Relaxed structures: LuAu2In

In LuAu2In, one In atom in 8 was replaced by Mg, Al or Pb. All runs used one cell of 32 atoms, in which the atoms and the lattice relaxed.

Mg substituting for In in LuAu2In (Fm-3m), 1 in 8, relaxed in r2SCAN (VASP):
{"group": "Fm-3m", "cell": {"a": 13.722}, "sites": [["Au", "32f", 0.1202, 0.1202, 0.1202], ["Au", "32f", 0.1265, 0.1265, 0.3735], ["In", "4b", 0, 0, 0.5], ["In", "24d", 0, 0.25, 0.25], ["Lu", "8c", 0.25, 0.25, 0.25], ["Lu", "24e", 0, 0, 0.2525], ["Mg", "4a", 0, 0, 0]]}

Mg substituting for In in LuAu2In (Fm-3m), 1 in 8, relaxed in PBEsol (GPAW):
{"group": "Fm-3m", "cell": {"a": 13.611}, "sites": [["Au", "32f", 0.1211, 0.1211, 0.1211], ["Au", "32f", 0.1261, 0.1261, 0.3739], ["In", "4b", 0, 0, 0.5], ["In", "24d", 0, 0.25, 0.25], ["Lu", "8c", 0.25, 0.25, 0.25], ["Lu", "24e", 0, 0, 0.2519], ["Mg", "4a", 0, 0, 0]]}

Al substituting for In in LuAu2In (Fm-3m), 1 in 8, relaxed in r2SCAN (VASP):
{"group": "Fm-3m", "cell": {"a": 13.697}, "sites": [["Al", "4a", 0, 0, 0], ["Au", "32f", 0.1177, 0.1177, 0.1177], ["Au", "32f", 0.1266, 0.1266, 0.3734], ["In", "4b", 0, 0, 0.5], ["In", "24d", 0, 0.25, 0.25], ["Lu", "8c", 0.25, 0.25, 0.25], ["Lu", "24e", 0, 0, 0.2529]]}

Al substituting for In in LuAu2In (Fm-3m), 1 in 8, relaxed in PBEsol (GPAW):
{"group": "Fm-3m", "cell": {"a": 13.588}, "sites": [["Al", "4a", 0, 0, 0], ["Au", "32f", 0.1188, 0.1188, 0.1188], ["Au", "32f", 0.1263, 0.1263, 0.3737], ["In", "4b", 0, 0, 0.5], ["In", "24d", 0, 0.25, 0.25], ["Lu", "8c", 0.25, 0.25, 0.25], ["Lu", "24e", 0, 0, 0.2525]]}

Pb substituting for In in LuAu2In (Fm-3m), 1 in 8, relaxed in r2SCAN (VASP):
{"group": "Fm-3m", "cell": {"a": 13.776}, "sites": [["Au", "32f", 0.1239, 0.1239, 0.3761], ["Au", "32f", 0.1289, 0.1289, 0.1289], ["In", "4b", 0, 0, 0.5], ["In", "24d", 0, 0.25, 0.25], ["Lu", "8c", 0.25, 0.25, 0.25], ["Lu", "24e", 0, 0, 0.2488], ["Pb", "4a", 0, 0, 0]]}

Pb substituting for In in LuAu2In (Fm-3m), 1 in 8, relaxed in PBEsol (GPAW):
{"group": "Fm-3m", "cell": {"a": 13.661}, "sites": [["Au", "32f", 0.1242, 0.1242, 0.3758], ["Au", "32f", 0.1285, 0.1285, 0.1285], ["In", "4b", 0, 0, 0.5], ["In", "24d", 0, 0.25, 0.25], ["Lu", "8c", 0.25, 0.25, 0.25], ["Lu", "24e", 0, 0, 0.2492], ["Pb", "4a", 0, 0, 0]]}
